Relaxed structures: InAs

The crystal structure of InAs was changed from zinc blende to Cmc21, Pmmn or rocksalt. The composition was held, and the atoms and the lattice relaxed within each structure's symmetry.

InAs (Pmmn), unstable to distortion according to a learned potential, relaxed in PBE (VASP):
{"group": "Pmmn", "origin": 2, "cell": {"a": 4.933, "b": 5.726, "c": 3.325}, "sites": [["As", "2b", 0.25, 0.75, 0.7512], ["In", "2a", 0.25, 0.25, 0.7484]]}
